Computed properties of BaPbHf2O6 (Pm)

This crystal was derived from BaPbTi2O6 (Pm; itself made from BaTiO3 by substitution) by replacing Ti by Hf.

Method
The geometry is from PBEsol (VASP, 520 eV cutoff) under symmetry constraints. Single-point runs followed with the hybrid HSE06 (VASP).

Computing times, on virtual CPUs of a shared server
Method | k-points | One run
PBEsol (VASP) | 8×6×6 | 3.4 min on 4 CPUs
HSE06 (VASP) | 5×3×3 | 11 min on 16 CPUs
One run is the wall time to compute the 10-atom cell from scratch, at fixed geometry with those k-points, plus any analysis of its bands, orbitals and charges, which differs between methods.

The HSE06 k-mesh misses a band edge, which was reached by a step of 0.68 eV along the PBEsol bands. Spin-orbit coupling is left out of the properties listed below, though the crystal holds Pb.

Structure
The crystal is monoclinic (Pm). Its primitive cell in JSON:
{"lattice_angstrom": [[-4.1387, 0.0, -0.005], [0.0, -5.8495, 0.0], [0.0281, 0.0, 5.8712]], "species": ["O", "O", "O", "O", "O", "O", "Hf", "Hf", "Ba", "Pb"], "fractional": [[0.4752, 0.7447, 0.2633], [0.4752, 0.2553, 0.2633], [0.9899, 0.0, 0.502], [0.4815, 0.2419, 0.7674], [0.4815, 0.7581, 0.7674], [0.9904, 0.5, 0.0345], [0.4977, 0.0, 0.5081], [0.4981, 0.5, 0.9945], [0.9965, 0.0, 0.0031], [0.0561, 0.5, 0.4542]]}

Properties
Property | PBEsol | HSE06
Band gap (eV) | 3.66 | 4.95
Formation energy (eV/atom) | −3.071 | n/a
Volume per atom (Å³) | 14.21 | n/a
Harmonic-mean hole mass (m_e) | 0.67 | n/a

In PBEsol the gap is indirect; the valence edge is mainly O p and Pb s. mBJ in the program VASP has no result, as it failed a test of convergence.

Experiment
A sample of this composition has been made, with a cell that fits Pm-3m (Ma et al., 2022).

Stability
At 0 K, the machine-learned potential MACE-MPA-0 finds it unstable, with imaginary vibration at the zone centre (down to 33i cm⁻¹).